Relaxed structures: NbW2Mo3

In NbW2Mo3, every W atom was replaced by Ti, Ru or Ta. Each began in the structure of NbW2Mo3, and the atoms and the lattice relaxed within its symmetry.

NbW2Mo3 (Amm2), relaxed in r2SCAN (our DFT code):
{"group": "Amm2", "cell": {"a": 3.178, "b": 4.507, "c": 13.462}, "sites": [["Mo", "2a", 0, 0, 0.3343], ["Mo", "2a", 0, 0, 0.9994], ["Mo", "2b", 0.5, 0, 0.4977], ["Nb", "2a", 0, 0, 0.6661], ["W", "2b", 0.5, 0, 0.1668], ["W", "2b", 0.5, 0, 0.8357]]}

NbW2Mo3 (Amm2), relaxed in PBEsol (our DFT code):
{"group": "Amm2", "cell": {"a": 3.157, "b": 4.475, "c": 13.387}, "sites": [["Mo", "2a", 0, 0, 0.3343], ["Mo", "2a", 0, 0, 0.9994], ["Mo", "2b", 0.5, 0, 0.4979], ["Nb", "2a", 0, 0, 0.6661], ["W", "2b", 0.5, 0, 0.1667], ["W", "2b", 0.5, 0, 0.8356]]}

NbW2Mo3 (Amm2), relaxed in BEEF-vdW (VASP):
{"group": "Amm2", "cell": {"a": 3.194, "b": 4.529, "c": 13.534}, "sites": [["Mo", "2a", 0, 0, 0.3342], ["Mo", "2a", 0, 0, 0.9995], ["Mo", "2b", 0.5, 0, 0.4979], ["Nb", "2a", 0, 0, 0.6661], ["W", "2b", 0.5, 0, 0.1668], ["W", "2b", 0.5, 0, 0.8355]]}

NbW2Mo3 (Amm2), relaxed in LDA (VASP):
{"group": "Amm2", "cell": {"a": 3.143, "b": 4.452, "c": 13.329}, "sites": [["Mo", "2a", 0, 0, 0.3343], ["Mo", "2a", 0, 0, 0.9993], ["Mo", "2b", 0.5, 0, 0.4976], ["Nb", "2a", 0, 0, 0.6662], ["W", "2b", 0.5, 0, 0.1667], ["W", "2b", 0.5, 0, 0.8358]]}

NbW2Mo3 (Amm2), relaxed in r2SCAN+SOC (our DFT code):
{"group": "Amm2", "cell": {"a": 3.177, "b": 4.507, "c": 13.465}, "sites": [["Mo", "2a", 0, 0, 0.3343], ["Mo", "2a", 0, 0, 0.9994], ["Mo", "2b", 0.5, 0, 0.4977], ["Nb", "2a", 0, 0, 0.6661], ["W", "2b", 0.5, 0, 0.1669], ["W", "2b", 0.5, 0, 0.8357]]}

NbW2Mo3 (Amm2), relaxed in HSE06 (our DFT code):
{"group": "Amm2", "cell": {"a": 3.167, "b": 4.481, "c": 13.439}, "sites": [["Mo", "2a", 0, 0, 0.3345], ["Mo", "2a", 0, 0, 0.9995], ["Mo", "2b", 0.5, 0, 0.4975], ["Nb", "2a", 0, 0, 0.6659], ["W", "2b", 0.5, 0, 0.1668], ["W", "2b", 0.5, 0, 0.8359]]}

NbW2Mo3 (Amm2), relaxed in HISS (our DFT code):
{"group": "Amm2", "cell": {"a": 3.163, "b": 4.481, "c": 13.401}, "sites": [["Mo", "2a", 0, 0, 0.3346], ["Mo", "2a", 0, 0, 0.9996], ["Mo", "2b", 0.5, 0, 0.4972], ["Nb", "2a", 0, 0, 0.6657], ["W", "2b", 0.5, 0, 0.1668], ["W", "2b", 0.5, 0, 0.8361]]}

NbTi2Mo3 (Amm2), relaxed in PBEsol (our DFT code):
{"group": "Amm2", "cell": {"a": 3.136, "b": 4.553, "c": 13.212}, "sites": [["Mo", "2a", 0, 0, 0.0004], ["Mo", "2a", 0, 0, 0.3369], ["Mo", "2b", 0.5, 0, 0.4961], ["Nb", "2a", 0, 0, 0.6624], ["Ti", "2b", 0.5, 0, 0.1668], ["Ti", "2b", 0.5, 0, 0.8375]]}

NbTi2Mo3 (Amm2), relaxed in r2SCAN+SOC (our DFT code):
{"group": "Amm2", "cell": {"a": 3.171, "b": 4.605, "c": 13.266}, "sites": [["Mo", "2a", 0, 0, 0.0008], ["Mo", "2a", 0, 0, 0.338], ["Mo", "2b", 0.5, 0, 0.4956], ["Nb", "2a", 0, 0, 0.6605], ["Ti", "2b", 0.5, 0, 0.1677], ["Ti", "2b", 0.5, 0, 0.8374]]}

NbTi2Mo3 (Amm2), relaxed in HSE06 (our DFT code):
{"group": "Amm2", "cell": {"a": 3.148, "b": 4.662, "c": 13.092}, "sites": [["Mo", "2a", 0, 0, 0.0011], ["Mo", "2a", 0, 0, 0.34], ["Mo", "2b", 0.5, 0, 0.4949], ["Nb", "2a", 0, 0, 0.6581], ["Ti", "2b", 0.5, 0, 0.1672], ["Ti", "2b", 0.5, 0, 0.8388]]}

NbTi2Mo3 (Amm2), relaxed in HISS (our DFT code):
{"group": "Amm2", "cell": {"a": 3.152, "b": 4.664, "c": 13.048}, "sites": [["Mo", "2a", 0, 0, 0.0015], ["Mo", "2a", 0, 0, 0.3406], ["Mo", "2b", 0.5, 0, 0.4941], ["Nb", "2a", 0, 0, 0.6569], ["Ti", "2b", 0.5, 0, 0.168], ["Ti", "2b", 0.5, 0, 0.8388]]}

NbRu2Mo3 (Amm2), relaxed in PBEsol (our DFT code):
{"group": "Amm2", "cell": {"a": 3.088, "b": 4.363, "c": 13.445}, "sites": [["Mo", "2a", 0, 0, 0.3478], ["Mo", "2a", 0, 0, 0.9983], ["Mo", "2b", 0.5, 0, 0.5001], ["Nb", "2a", 0, 0, 0.6641], ["Ru", "2b", 0.5, 0, 0.1698], ["Ru", "2b", 0.5, 0, 0.8199]]}

NbRu2Mo3 (Amm2), relaxed in r2SCAN+SOC (our DFT code):
{"group": "Amm2", "cell": {"a": 3.109, "b": 4.382, "c": 13.555}, "sites": [["Mo", "2a", 0, 0, 0.3481], ["Mo", "2a", 0, 0, 0.9987], ["Mo", "2b", 0.5, 0, 0.4995], ["Nb", "2a", 0, 0, 0.6648], ["Ru", "2b", 0.5, 0, 0.1693], ["Ru", "2b", 0.5, 0, 0.8196]]}

NbRu2Mo3 (Amm2), relaxed in HSE06 (our DFT code):
{"group": "Amm2", "cell": {"a": 3.094, "b": 4.344, "c": 13.544}, "sites": [["Mo", "2a", 0, 0, 0.3492], ["Mo", "2a", 0, 0, 0.9991], ["Mo", "2b", 0.5, 0, 0.4992], ["Nb", "2a", 0, 0, 0.6655], ["Ru", "2b", 0.5, 0, 0.1684], ["Ru", "2b", 0.5, 0, 0.8185]]}

NbRu2Mo3 (Amm2), relaxed in HISS (our DFT code):
{"group": "Amm2", "cell": {"a": 3.093, "b": 4.332, "c": 13.494}, "sites": [["Mo", "2a", 0, 0, 0.3486], ["Mo", "2a", 0, 0, 0.9993], ["Mo", "2b", 0.5, 0, 0.4982], ["Nb", "2a", 0, 0, 0.6658], ["Ru", "2b", 0.5, 0, 0.1687], ["Ru", "2b", 0.5, 0, 0.8194]]}

NbTa2Mo3 (Amm2), relaxed in PBEsol (our DFT code):
{"group": "Amm2", "cell": {"a": 3.193, "b": 4.557, "c": 13.478}, "sites": [["Mo", "2a", 0, 0, 0.3369], ["Mo", "2a", 0, 0, 0.9999], ["Mo", "2b", 0.5, 0, 0.4974], ["Nb", "2a", 0, 0, 0.663], ["Ta", "2b", 0.5, 0, 0.1667], ["Ta", "2b", 0.5, 0, 0.8361]]}

NbTa2Mo3 (Amm2), relaxed in BEEF-vdW (VASP):
{"group": "Amm2", "cell": {"a": 3.232, "b": 4.618, "c": 13.632}, "sites": [["Mo", "2a", 0, 0, 0.0001], ["Mo", "2a", 0, 0, 0.3369], ["Mo", "2b", 0.5, 0, 0.4973], ["Nb", "2a", 0, 0, 0.6628], ["Ta", "2b", 0.5, 0, 0.1669], ["Ta", "2b", 0.5, 0, 0.836]]}

NbTa2Mo3 (Amm2), relaxed in LDA (VASP):
{"group": "Amm2", "cell": {"a": 3.177, "b": 4.531, "c": 13.425}, "sites": [["Mo", "2a", 0, 0, 0.3368], ["Mo", "2a", 0, 0, 0.9999], ["Mo", "2b", 0.5, 0, 0.4971], ["Nb", "2a", 0, 0, 0.6633], ["Ta", "2b", 0.5, 0, 0.1666], ["Ta", "2b", 0.5, 0, 0.8364]]}

NbTa2Mo3 (Amm2), relaxed in r2SCAN+SOC (our DFT code):
{"group": "Amm2", "cell": {"a": 3.213, "b": 4.604, "c": 13.53}, "sites": [["Mo", "2a", 0, 0, 0.0001], ["Mo", "2a", 0, 0, 0.3372], ["Mo", "2b", 0.5, 0, 0.4971], ["Nb", "2a", 0, 0, 0.6626], ["Ta", "2b", 0.5, 0, 0.1668], ["Ta", "2b", 0.5, 0, 0.8363]]}

NbTa2Mo3 (Amm2), relaxed in HSE06 (our DFT code):
{"group": "Amm2", "cell": {"a": 3.194, "b": 4.631, "c": 13.42}, "sites": [["Mo", "2a", 0, 0, 0.0002], ["Mo", "2a", 0, 0, 0.338], ["Mo", "2b", 0.5, 0, 0.4967], ["Nb", "2a", 0, 0, 0.6618], ["Ta", "2b", 0.5, 0, 0.1666], ["Ta", "2b", 0.5, 0, 0.8368]]}

NbTa2Mo3 (Amm2), relaxed in HISS (our DFT code):
{"group": "Amm2", "cell": {"a": 3.193, "b": 4.642, "c": 13.357}, "sites": [["Mo", "2a", 0, 0, 0.0005], ["Mo", "2a", 0, 0, 0.3384], ["Mo", "2b", 0.5, 0, 0.4964], ["Nb", "2a", 0, 0, 0.661], ["Ta", "2b", 0.5, 0, 0.1666], ["Ta", "2b", 0.5, 0, 0.8372]]}

NbTa2Mo3 (Amm2), held on the lattice of NbW2Mo3, relaxed in r2SCAN (our DFT code):
{"group": "Amm2", "cell": {"a": 3.178, "b": 4.507, "c": 13.462}, "sites": [["Mo", "2a", 0, 0, 0.3369], ["Mo", "2a", 0, 0, 0], ["Mo", "2b", 0.5, 0, 0.4974], ["Nb", "2a", 0, 0, 0.6631], ["Ta", "2b", 0.5, 0, 0.1668], ["Ta", "2b", 0.5, 0, 0.8359]]}

NbTa2Mo3 (Amm2), held on the lattice of NbW2Mo3, relaxed in PBEsol (our DFT code):
{"group": "Amm2", "cell": {"a": 3.157, "b": 4.475, "c": 13.387}, "sites": [["Mo", "2a", 0, 0, 0.3366], ["Mo", "2a", 0, 0, 0.9999], ["Mo", "2b", 0.5, 0, 0.4977], ["Nb", "2a", 0, 0, 0.6634], ["Ta", "2b", 0.5, 0, 0.1667], ["Ta", "2b", 0.5, 0, 0.8358]]}

NbTa2Mo3 (Amm2), held on the lattice of NbW2Mo3, relaxed in r2SCAN+SOC (our DFT code):
{"group": "Amm2", "cell": {"a": 3.177, "b": 4.507, "c": 13.466}, "sites": [["Mo", "2a", 0, 0, 0.3369], ["Mo", "2a", 0, 0, 0], ["Mo", "2b", 0.5, 0, 0.4974], ["Nb", "2a", 0, 0, 0.663], ["Ta", "2b", 0.5, 0, 0.1668], ["Ta", "2b", 0.5, 0, 0.8359]]}

NbTa2Mo3 (Amm2), held on the lattice of NbW2Mo3, relaxed in HSE06 (our DFT code):
{"group": "Amm2", "cell": {"a": 3.167, "b": 4.481, "c": 13.439}, "sites": [["Mo", "2a", 0, 0, 0], ["Mo", "2a", 0, 0, 0.3374], ["Mo", "2b", 0.5, 0, 0.4971], ["Nb", "2a", 0, 0, 0.6626], ["Ta", "2b", 0.5, 0, 0.1666], ["Ta", "2b", 0.5, 0, 0.8362]]}

NbTa2Mo3 (Amm2), held on the lattice of NbW2Mo3, relaxed in HISS (our DFT code):
{"group": "Amm2", "cell": {"a": 3.163, "b": 4.481, "c": 13.401}, "sites": [["Mo", "2a", 0, 0, 0.0003], ["Mo", "2a", 0, 0, 0.3378], ["Mo", "2b", 0.5, 0, 0.4967], ["Nb", "2a", 0, 0, 0.662], ["Ta", "2b", 0.5, 0, 0.1668], ["Ta", "2b", 0.5, 0, 0.8364]]}
